Relaxed structures: CoNi3Al2

In CoNi3Al2, every Al atom was replaced by Mn, Fe or Pd. Each began in the structure of CoNi3Al2, and the atoms and the lattice relaxed within its symmetry.

CoNi3Al2 (P2/m), spin-polarized, relaxed in PBEsol:
{"group": "P2/m", "cell": {"a": 4.171, "b": 2.654, "c": 6.141, "beta": 97.72}, "sites": [["Al", "2n", 0.2077, 0.5, 0.3242], ["Co", "1e", 0.5, 0.5, 0], ["Ni", "1a", 0, 0, 0], ["Ni", "2m", 0.2868, 0, 0.6624]]}

CoNi3Al2 (P2/m), spin-polarized, relaxed in HISS (doubtful):
{"group": "P2/m", "cell": {"a": 4.063, "b": 2.854, "c": 6.317, "beta": 104.8}, "sites": [["Al", "2n", 0.183, 0.5, 0.3269], ["Co", "1e", 0.5, 0.5, 0], ["Ni", "1a", 0, 0, 0], ["Ni", "2m", 0.3106, 0, 0.6598]]}

CoNi3Fe2 (P2/m), spin-polarized, relaxed in PBEsol:
{"group": "P2/m", "cell": {"a": 4.312, "b": 2.45, "c": 6.057, "beta": 91.17}, "sites": [["Co", "1e", 0.5, 0.5, 0], ["Fe", "2n", 0.1719, 0.5, 0.6673], ["Ni", "1a", 0, 0, 0], ["Ni", "2m", 0.3302, 0, 0.3316]]}

CoNi3Fe2 (P2/m), spin-polarized, relaxed in HISS (doubtful):
{"group": "P2/m", "cell": {"a": 4.254, "b": 2.731, "c": 6.187, "beta": 97.96}, "sites": [["Co", "1e", 0.5, 0.5, 0], ["Fe", "2n", 0.1809, 0.5, 0.3241], ["Ni", "1a", 0, 0, 0], ["Ni", "2m", 0.3103, 0, 0.6586]]}

CoNi3Pd2 (P2/m), spin-polarized, relaxed in r2SCAN:
{"group": "P2/m", "cell": {"a": 4.421, "b": 2.63, "c": 6.33, "beta": 93.07}, "sites": [["Co", "1e", 0.5, 0.5, 0], ["Ni", "1a", 0, 0, 0], ["Ni", "2m", 0.3152, 0, 0.6867], ["Pd", "2n", 0.1888, 0.5, 0.3325]]}

CoNi3Pd2 (P2/m), spin-polarized, relaxed in HSE06 (doubtful):
{"group": "P2/m", "cell": {"a": 4.508, "b": 2.679, "c": 6.447, "beta": 92.91}, "sites": [["Co", "1e", 0.5, 0.5, 0], ["Ni", "1a", 0, 0, 0], ["Ni", "2m", 0.3101, 0, 0.6862], ["Pd", "2n", 0.192, 0.5, 0.3337]]}

CoNi3Mn2 (P2/m), held on the lattice of CoNi3Al2, spin-polarized, relaxed in PBEsol:
{"group": "P2/m", "cell": {"a": 4.171, "b": 2.655, "c": 6.141, "beta": 97.72}, "sites": [["Co", "1e", 0.5, 0.5, 0], ["Mn", "2n", 0.2102, 0.5, 0.3261], ["Ni", "1a", 0, 0, 0], ["Ni", "2m", 0.2869, 0, 0.6652]]}

CoNi3Mn2 (P2/m), held on the lattice of CoNi3Al2, spin-polarized, relaxed in r2SCAN:
{"group": "P2/m", "cell": {"a": 4.134, "b": 2.72, "c": 6.192, "beta": 99.6}, "sites": [["Co", "1e", 0.5, 0.5, 0], ["Mn", "2n", 0.2066, 0.5, 0.3284], ["Ni", "1a", 0, 0, 0], ["Ni", "2m", 0.2879, 0, 0.6661]]}

CoNi3Mn2 (P2/m), held on the lattice of CoNi3Al2, spin-polarized, relaxed in HSE06:
{"group": "P2/m", "cell": {"a": 4.134, "b": 2.755, "c": 6.277, "beta": 100.15}, "sites": [["Co", "1e", 0.5, 0.5, 0], ["Mn", "2n", 0.1941, 0.5, 0.3323], ["Ni", "1a", 0, 0, 0], ["Ni", "2m", 0.3043, 0, 0.6705]]}

CoNi3Mn2 (P2/m), held on the lattice of CoNi3Al2, spin-polarized, relaxed in HISS (doubtful: it relaxed to a cell whose proportions differ from the given one's by over 8%):
{"group": "P2/m", "cell": {"a": 4.068, "b": 2.809, "c": 6.376, "beta": 103.84}, "sites": [["Co", "1e", 0.5, 0.5, 0], ["Mn", "2n", 0.1876, 0.5, 0.3322], ["Ni", "1a", 0, 0, 0], ["Ni", "2m", 0.3104, 0, 0.671]]}
